Relaxed structures: LiInSeTe

In LiInSeTe, every Li atom was replaced by Na or Ag. Each began in the structure of LiInSeTe, and the atoms and the lattice relaxed within its symmetry.

LiInSeTe (R3m), relaxed in PBEsol (Quantum ESPRESSO):
{"group": "R3m", "cell": {"a": 4.336, "c": 21.245}, "sites": [["In", "3a", 0, 0, 0.4653], ["Li", "3a", 0, 0, 0.0002], ["Se", "3a", 0, 0, 0.348], ["Te", "3a", 0, 0, 0.8622]]}

LiInSeTe (R3m), relaxed in SG4 (VASP):
{"group": "R3m", "cell": {"a": 4.331, "c": 21.296}, "sites": [["In", "3a", 0, 0, 0.465], ["Li", "3a", 0, 0, 0.0007], ["Se", "3a", 0, 0, 0.348], ["Te", "3a", 0, 0, 0.8621]]}

LiInSeTe (R3m), relaxed in SCAN0 (VASP):
{"group": "R3m", "cell": {"a": 4.328, "c": 21.652}, "sites": [["In", "3a", 0, 0, 0.5346], ["Li", "3a", 0, 0, 0.0012], ["Se", "3a", 0, 0, 0.6486], ["Te", "3a", 0, 0, 0.1399]]}

LiInSeTe (R3m), relaxed in vdW-DF-C09 (SIESTA):
{"group": "R3m", "cell": {"a": 4.366, "c": 21.5}, "sites": [["In", "3a", 0, 0, 0.4649], ["Li", "3a", 0, 0, 0.001], ["Se", "3a", 0, 0, 0.3476], ["Te", "3a", 0, 0, 0.8622]]}

NaInSeTe (R3m), relaxed in PBEsol (Quantum ESPRESSO):
{"group": "R3m", "cell": {"a": 4.522, "c": 23.424}, "sites": [["In", "3a", 0, 0, 0.4665], ["Na", "3a", 0, 0, 0.9936], ["Se", "3a", 0, 0, 0.3615], ["Te", "3a", 0, 0, 0.8541]]}

NaInSeTe (R3m), relaxed in SG4 (VASP):
{"group": "R3m", "cell": {"a": 4.523, "c": 23.644}, "sites": [["In", "3a", 0, 0, 0.4661], ["Na", "3a", 0, 0, 0.9941], ["Se", "3a", 0, 0, 0.3621], ["Te", "3a", 0, 0, 0.8534]]}

NaInSeTe (R3m), relaxed in SCAN0 (VASP):
{"group": "R3m", "cell": {"a": 4.495, "c": 23.407}, "sites": [["In", "3a", 0, 0, 0.4668], ["Na", "3a", 0, 0, 0.9925], ["Se", "3a", 0, 0, 0.3625], ["Te", "3a", 0, 0, 0.8539]]}

NaInSeTe (R3m), relaxed in vdW-DF-C09 (SIESTA):
{"group": "R3m", "cell": {"a": 4.56, "c": 23.164}, "sites": [["In", "3a", 0, 0, 0.5335], ["Na", "3a", 0, 0, 0.0052], ["Se", "3a", 0, 0, 0.6412], ["Te", "3a", 0, 0, 0.1443]]}

AgInSeTe (R3m), relaxed in PBEsol (Quantum ESPRESSO):
{"group": "R3m", "cell": {"a": 4.416, "c": 21.292}, "sites": [["Ag", "3a", 0, 0, 0.9975], ["In", "3a", 0, 0, 0.4673], ["Se", "3a", 0, 0, 0.349], ["Te", "3a", 0, 0, 0.862]]}

AgInSeTe (R3m), relaxed in SG4 (VASP):
{"group": "R3m", "cell": {"a": 4.419, "c": 21.215}, "sites": [["Ag", "3a", 0, 0, 0.9983], ["In", "3a", 0, 0, 0.467], ["Se", "3a", 0, 0, 0.3483], ["Te", "3a", 0, 0, 0.862]]}

AgInSeTe (R3m), relaxed in vdW-DF-C09 (SIESTA):
{"group": "R3m", "cell": {"a": 4.481, "c": 21.335}, "sites": [["Ag", "3a", 0, 0, 0], ["In", "3a", 0, 0, 0.4669], ["Se", "3a", 0, 0, 0.3474], ["Te", "3a", 0, 0, 0.8613]]}
